Relaxed structures: Co

In pure Co, one Co atom in 27 was replaced by C, Al or Zn. All runs used one cell of 27 atoms, in which the atoms and the lattice relaxed.

C substituting for Co in Co (Fm-3m), 1 in 27, spin-polarized, relaxed in PBEsol (VASP):
{"group": "I4mm", "cell": {"a": 7.37, "c": 10.366}, "sites": [["C", "2a", 0, 0, 0.8524], ["Co", "2a", 0, 0, 0.3379], ["Co", "2a", 0, 0, 0.6686], ["Co", "8c", 0.1655, 0.1655, 0.1704], ["Co", "8c", 0.1669, 0.1669, 0.5064], ["Co", "8c", 0.1742, 0.1742, 0.8393], ["Co", "8d", 0, 0.333, 0.3386], ["Co", "8d", 0, 0.3365, 0.6711], ["Co", "8d", 0, 0.3368, 0.0065]]}

Al substituting for Co in Co (Fm-3m), 1 in 27, spin-polarized, relaxed in PBEsol (VASP):
{"group": "Fm-3m", "cell": {"a": 10.418}, "sites": [["Al", "4a", 0, 0, 0], ["Co", "24e", 0, 0, 0.3329], ["Co", "32f", 0.1669, 0.1669, 0.3331], ["Co", "48h", 0, 0.1696, 0.1696]]}
